Crystal record: In5PdSn2 (Pmm2)

In5PdSn2 was modelled from Ag5CuSn2 (Pmm2; itself made from Ag3Sn by substitution) by replacing Cu by Pd, then replacing Ag by In.

How was it computed?
The geometry is from PBE (GPAW, 550 eV cutoff) under symmetry constraints. Values from the machine-learned potential SevenNet-l3i5 follow a separate relaxation.

Computing times, on virtual CPUs of a shared server
Method | k-points | One run
PBE (GPAW) | 8×6×7 | 2.9 min on 6 CPUs
SevenNet-l3i5 | n/a | under 1 s on 1 CPU
One run is the wall time to compute the 8-atom cell from scratch, at fixed geometry with those k-points, plus any analysis of its bands, orbitals and charges, which differs between methods.

The cell's proportions changed by 72% as it relaxed. A machine-learned potential finds that this structure, once disturbed, distorts and gains at least 66 meV per atom. The density of states is a broadened average over interpolated bands, and can be 20% or more from the value at the Fermi level itself.

Where are the atoms?
The crystal is orthorhombic (Pmm2). Its primitive cell in JSON:
{"lattice_angstrom": [[0.0, 0.0, 5.014], [8.8273, 0.0, 0.0], [0.0, 4.5296, 0.0]], "species": ["Pd", "In", "In", "In", "In", "In", "Sn", "Sn"], "fractional": [[0.5, 0.0, 0.7027], [0.0, 0.5, 0.2557], [0.0, 0.2354, 0.7843], [0.5, 0.2182, 0.2299], [0.0, 0.7646, 0.7843], [0.5, 0.7818, 0.2299], [0.0, 0.0, 0.312], [0.5, 0.5, 0.701]]}

What does the calculation predict?
Property | Method and value
Formation energy (eV/atom) | PBE gives −0.028, SevenNet-l3i5 gives −0.055
Volume per atom (Å³) | PBE gives 25.06, SevenNet-l3i5 gives 25.53
Density of states at E_F (states/eV per atom) | PBE gives 0.43
Highest phonon at Γ (cm⁻¹) | SevenNet-l3i5 gives 133

It has no band gap in PBE. Local-orbital LDA in the program SIESTA disagrees on the volume per atom, giving 23.21 Å³.

What is known of its stability?
At 0 K, SevenNet-l3i5 finds a vibration that is very soft or unstable.